Relaxed structures: LiCuBi2S6

Biaxial strain was applied to LiCuBi2S6 in the (0001) plane. Positive strain is tensile. The atoms and the rest of the lattice relaxed, so that the only stress is the imposed one.

LiCuBi2S6 (R3), -1.2% biaxial strain in the (0001) plane, relaxed in PBEsol (VASP):
{"group": "R3", "cell": {"a": 6.443, "c": 17.375}, "sites": [["Bi", "3a", 0, 0, 0.3585], ["Bi", "3a", 0, 0, 0.6443], ["Cu", "3a", 0, 0, 0.156], ["Li", "3a", 0, 0, 0.8498], ["S", "9b", 0.008, 0.6288, 0.4244], ["S", "9b", 0.0477, 0.374, 0.9061]]}

LiCuBi2S6 (R3), +1.2% biaxial strain in the (0001) plane, relaxed in PBEsol (VASP):
{"group": "R3", "cell": {"a": 6.599, "c": 16.874}, "sites": [["Bi", "3a", 0, 0, 0.3573], ["Bi", "3a", 0, 0, 0.6467], ["Cu", "3a", 0, 0, 0.1534], ["Li", "3a", 0, 0, 0.8545], ["S", "9b", 0.0034, 0.2896, 0.2375], ["S", "9b", 0.0081, 0.6325, 0.4252]]}

LiCuBi2S6 (R3), +2.4% biaxial strain in the (0001) plane, relaxed in PBEsol (VASP):
{"group": "R3", "cell": {"a": 6.677, "c": 16.626}, "sites": [["Bi", "3a", 0, 0, 0.3524], ["Bi", "3a", 0, 0, 0.643], ["Cu", "3a", 0, 0, 0.8477], ["Li", "3a", 0, 0, 0.1434], ["S", "9b", 0.0414, 0.7003, 0.9078], ["S", "9b", 0.0498, 0.3754, 0.43]]}

LiCuBi2S6 (R3), +2.4% biaxial strain in the (0001) plane, other dimensions held, relaxed in PBEsol (VASP):
{"group": "R3", "cell": {"a": 6.677, "c": 17.121}, "sites": [["Bi", "3a", 0, 0, 0.3522], ["Bi", "3a", 0, 0, 0.6434], ["Cu", "3a", 0, 0, 0.8462], ["Li", "3a", 0, 0, 0.1463], ["S", "9b", 0.0416, 0.7021, 0.9087], ["S", "9b", 0.0528, 0.378, 0.4286]]}
